Relaxed structures: UO2F2

In UO2F2, every F atom was replaced by H or Cl. Each began in the structure of UO2F2, and the atoms and the lattice relaxed within its symmetry.

UO2F2 (R-3m), relaxed in r2SCAN+D3(BJ) (our DFT code):
{"group": "R-3m", "cell": {"a": 4.213, "c": 15.348}, "sites": [["F", "6c", 0, 0, 0.3351], ["O", "6c", 0, 0, 0.1138], ["U", "3a", 0, 0, 0]]}

UO2F2 (R-3m), relaxed in LDA (VASP):
{"group": "R-3m", "cell": {"a": 4.144, "c": 14.675}, "sites": [["F", "6c", 0, 0, 0.3365], ["O", "6c", 0, 0, 0.1204], ["U", "3a", 0, 0, 0]]}

UO2H2 (R-3m), relaxed in rVV10 (our DFT code):
{"group": "R-3m", "cell": {"a": 3.977, "c": 16.265}, "sites": [["H", "6c", 0, 0, 0.3336], ["O", "6c", 0, 0, 0.1092], ["U", "3a", 0, 0, 0]]}

UO2H2 (R-3m), relaxed in LDA (VASP):
{"group": "R-3m", "cell": {"a": 3.885, "c": 16.135}, "sites": [["H", "6c", 0, 0, 0.3335], ["O", "6c", 0, 0, 0.1092], ["U", "3a", 0, 0, 0]]}

UO2Cl2 (R-3m), relaxed in rVV10 (our DFT code):
{"group": "R-3m", "cell": {"a": 4.992, "c": 13.735}, "sites": [["Cl", "6c", 0, 0, 0.3718], ["O", "6c", 0, 0, 0.1295], ["U", "3a", 0, 0, 0]]}

UO2Cl2 (R-3m), relaxed in LDA (VASP):
{"group": "R-3m", "cell": {"a": 4.826, "c": 13.45}, "sites": [["Cl", "6c", 0, 0, 0.3719], ["O", "6c", 0, 0, 0.1314], ["U", "3a", 0, 0, 0]]}
